Relaxed structures: CsBF4

In CsBF4, one Cs atom in 4 was replaced by K, Rb or Ra. All runs used one cell of 24 atoms, in which the atoms and the lattice relaxed.

CsBF4 (Pnma), relaxed in r2SCAN (our DFT code):
{"group": "Pnma", "cell": {"a": 9.695, "b": 5.748, "c": 7.649}, "sites": [["B", "4c", 0.0518, 0.25, 0.7005], ["Cs", "4c", 0.1913, 0.25, 0.1603], ["F", "4c", 0.0829, 0.75, 0.364], ["F", "4c", 0.1474, 0.25, 0.5636], ["F", "8d", 0.0726, 0.0508, 0.8049]]}

CsBF4 (Pnma), relaxed in r2SCAN+rVV10 (our DFT code):
{"group": "Pnma", "cell": {"a": 9.657, "b": 5.61, "c": 7.526}, "sites": [["B", "4c", 0.05, 0.25, 0.7012], ["Cs", "4c", 0.1926, 0.25, 0.16], ["F", "4c", 0.0855, 0.75, 0.3635], ["F", "4c", 0.1464, 0.25, 0.5625], ["F", "8d", 0.0709, 0.0462, 0.8072]]}

CsBF4 (Pnma), relaxed in LDA (SIESTA):
{"group": "Pnma", "cell": {"a": 9.411, "b": 5.28, "c": 7.305}, "sites": [["B", "4c", 0.0501, 0.25, 0.7015], ["Cs", "4c", 0.1916, 0.25, 0.1555], ["F", "4c", 0.0904, 0.75, 0.3612], ["F", "4c", 0.1473, 0.25, 0.5559], ["F", "8d", 0.0732, 0.0334, 0.8116]]}

K substituting for Cs in CsBF4 (Pnma), 1 in 4, relaxed in r2SCAN (our DFT code):
24
Lattice="0 5.621 0 0.0454 0 7.5734 9.4695 0 0.0568" pbc="T T T"
F 3.126 4.216 0.401
F 5.37 4.216 0.97
K 1.831 1.405 1.138
B 4.054 4.216 1.443
F 8.978 3.068 1.491
F 8.978 5.364 1.491
F 3.854 3.063 2.233
F 3.854 5.369 2.233
B 9.134 4.216 2.298
Cs 6.554 1.405 2.61
F 0.935 4.216 2.8
F 8.132 4.216 3.281
F 1.435 1.405 4.296
F 8.7 1.405 5.024
Cs 2.969 4.216 4.976
F 5.45 0.265 5.34
F 5.45 2.546 5.34
B 0.566 1.405 5.389
B 5.262 1.405 6.148
F 0.807 0.273 6.195
F 0.807 2.537 6.195
Cs 7.742 4.216 6.427
F 3.971 1.405 6.678
F 6.219 1.405 7.167

K substituting for Cs in CsBF4 (Pnma), 1 in 4, relaxed in PBEsol (our DFT code):
24
Lattice="0 5.6584 0 0.0238 0 7.6002 9.465 0 0.03" pbc="T T T"
F 3.15 4.244 0.391
F 5.391 4.244 0.983
K 1.827 1.415 1.141
B 4.069 4.244 1.446
F 8.941 3.09 1.479
F 8.941 5.398 1.479
F 3.857 3.088 2.239
F 3.857 5.4 2.239
B 9.094 4.244 2.287
Cs 6.54 1.415 2.598
F 0.902 4.244 2.822
F 8.094 4.244 3.277
F 1.417 1.415 4.307
F 8.676 1.415 5.009
Cs 2.95 4.244 4.984
F 5.442 0.272 5.329
F 5.442 2.558 5.329
B 0.547 1.415 5.404
B 5.256 1.415 6.143
F 0.787 0.274 6.208
F 0.787 2.555 6.208
Cs 7.722 4.244 6.426
F 3.961 1.415 6.67
F 6.216 1.415 7.167

K substituting for Cs in CsBF4 (Pnma), 1 in 4, relaxed in r2SCAN+rVV10 (our DFT code):
24
Lattice="0 5.4854 0 0.0327 0 7.4215 9.4585 0 0.0398" pbc="T T T"
F 2.925 4.114 0.474
F 5.223 4.114 0.734
K 1.82 1.371 1.153
B 3.987 4.114 1.381
F 8.985 2.964 1.45
F 8.985 5.264 1.45
F 3.886 2.964 2.191
F 3.886 5.264 2.191
B 9.135 4.114 2.252
Cs 6.555 1.371 2.545
F 0.938 4.114 2.785
F 8.126 4.114 3.229
F 1.423 1.371 4.174
F 8.691 1.371 4.898
Cs 2.987 4.114 4.903
F 5.453 0.235 5.2
F 5.453 2.507 5.2
B 0.568 1.371 5.278
B 5.274 1.371 6.014
F 0.812 0.24 6.078
F 0.812 2.503 6.078
Cs 7.736 4.114 6.298
F 3.989 1.371 6.558
F 6.245 1.371 7.02

Rb substituting for Cs in CsBF4 (Pnma), 1 in 4, relaxed in r2SCAN (our DFT code):
24
Lattice="0 5.6682 0 0.0293 0 7.5789 9.5792 0 0.0367" pbc="T T T"
F 3.264 4.251 0.447
F 5.504 4.251 1
Rb 1.841 1.417 1.203
F 8.996 3.104 1.484
B 4.195 4.251 1.487
F 8.996 5.398 1.484
F 3.997 3.103 2.283
B 9.187 4.251 2.283
F 3.997 5.399 2.283
Cs 6.631 1.417 2.6
F 0.906 4.251 2.749
F 8.241 4.251 3.316
F 1.427 1.417 4.271
F 8.792 1.417 4.928
Cs 2.976 4.251 5
F 5.491 0.276 5.313
B 0.534 1.417 5.347
F 5.491 2.558 5.313
F 0.756 0.28 6.149
B 5.296 1.417 6.118
F 0.756 2.554 6.149
Cs 7.789 4.251 6.403
F 3.998 1.417 6.627
F 6.241 1.417 7.15

Rb substituting for Cs in CsBF4 (Pnma), 1 in 4, relaxed in PBEsol (our DFT code):
24
Lattice="0 5.7163 0 0.0218 0 7.5952 9.5356 0 0.0275" pbc="T T T"
F 3.251 4.287 0.447
F 5.498 4.287 1.017
Rb 1.823 1.429 1.216
F 8.925 3.135 1.483
B 4.181 4.287 1.496
F 8.925 5.439 1.483
F 3.977 3.134 2.293
B 9.118 4.287 2.285
F 3.977 5.44 2.293
Cs 6.591 1.429 2.596
F 0.887 4.287 2.756
F 8.17 4.287 3.321
F 1.449 1.429 4.282
F 8.754 1.429 4.908
Cs 2.963 4.287 5.015
F 5.474 0.284 5.309
F 5.474 2.574 5.309
B 0.539 1.429 5.35
B 5.275 1.429 6.117
F 0.752 0.285 6.156
F 0.752 2.573 6.156
Cs 7.748 4.287 6.405
F 3.97 1.429 6.621
F 6.216 1.429 7.158

Rb substituting for Cs in CsBF4 (Pnma), 1 in 4, relaxed in r2SCAN+rVV10 (our DFT code):
24
Lattice="0 5.5265 0 0.0267 0 7.4631 9.5438 0 0.033" pbc="T T T"
F 3.226 4.145 0.446
F 5.479 4.145 0.952
Rb 1.844 1.382 1.176
F 8.976 2.999 1.438
F 8.976 5.291 1.438
B 4.18 4.145 1.466
B 9.171 4.145 2.235
F 3.997 2.997 2.264
F 3.997 5.293 2.264
Cs 6.618 1.382 2.563
F 0.928 4.145 2.696
F 8.227 4.145 3.27
F 1.39 1.382 4.184
F 8.73 1.382 4.873
Cs 2.958 4.145 4.918
F 5.459 0.242 5.216
F 5.459 2.522 5.216
B 0.516 1.382 5.276
B 5.269 1.382 6.021
F 0.75 0.246 6.075
F 0.75 2.517 6.075
Cs 7.752 4.145 6.306
F 3.974 1.382 6.54
F 6.22 1.382 7.046

Rb substituting for Cs in CsBF4 (Pnma), 1 in 4, relaxed in LDA (SIESTA):
24
Lattice="0 5.252 0 0.0049 0 7.2396 9.2532 0 0.0055" pbc="T T T"
F 3.008 3.939 0.408
F 5.287 3.939 0.829
Rb 1.765 1.313 1.114
F 8.667 2.789 1.367
B 4.006 3.939 1.391
F 8.667 5.089 1.367
F 3.856 2.788 2.202
B 8.924 3.939 2.152
F 3.856 5.089 2.202
Cs 6.403 1.313 2.496
F 1.013 3.939 2.529
F 8.057 3.939 3.254
F 1.314 1.313 4.004
F 8.376 1.313 4.75
Cs 2.869 3.939 4.742
F 5.312 0.174 5.008
F 5.312 2.452 5.008
B 0.473 1.313 5.126
B 5.106 1.313 5.822
F 0.737 0.178 5.926
F 0.737 2.448 5.926
Cs 7.512 3.939 6.144
F 3.796 1.313 6.313
F 6.044 1.313 6.863

Ra substituting for Cs in CsBF4 (Pnma), 1 in 4, spin-polarized, relaxed in r2SCAN (our DFT code):
24
Lattice="0 5.4899 0 0.2609 0 7.5438 10.1108 0 0.324" pbc="T T T"
Ra 1.96 1.372 1.121
B 4.892 4.117 1.47
F 6.284 4.117 1.692
F 9.586 2.963 2.037
F 9.586 5.272 2.037
F 4.353 2.962 2.091
F 4.353 5.273 2.091
Cs 7.046 1.372 2.835
B 9.578 4.117 2.862
F 0.554 4.117 3.391
F 8.388 4.117 3.608
F 1.545 1.372 4.097
Cs 3.289 4.117 4.966
F 9.438 1.372 5.07
B 0.647 1.372 5.185
F 5.897 0.236 5.447
F 5.897 2.509 5.447
F 0.889 0.245 5.993
F 0.889 2.5 5.993
B 5.646 1.372 6.232
F 4.285 1.372 6.62
Cs 8.331 4.117 6.666
F 6.486 1.372 7.345
F 4.904 4.117 7.661

Ra substituting for Cs in CsBF4 (Pnma), 1 in 4, spin-polarized, relaxed in r2SCAN+rVV10 (our DFT code):
24
Lattice="0 5.3901 0 0.2416 0 7.4259 10.0397 0 0.2956" pbc="T T T"
Ra 1.938 1.348 1.084
B 4.857 4.043 1.428
F 6.246 4.043 1.665
F 4.314 2.886 2.044
F 9.509 2.89 1.979
F 4.314 5.199 2.044
F 9.509 5.195 1.979
Cs 6.996 1.348 2.779
B 9.502 4.043 2.807
F 0.548 4.043 3.363
F 8.314 4.043 3.553
F 1.531 1.348 4.025
Cs 3.257 4.043 4.857
F 9.347 1.348 4.954
B 0.624 1.348 5.105
F 5.858 0.21 5.335
F 5.858 2.485 5.335
F 0.861 0.222 5.917
F 0.861 2.473 5.917
B 5.597 1.348 6.114
F 4.231 1.348 6.485
Cs 8.256 4.043 6.577
F 6.424 1.348 7.238
F 4.867 4.043 7.499
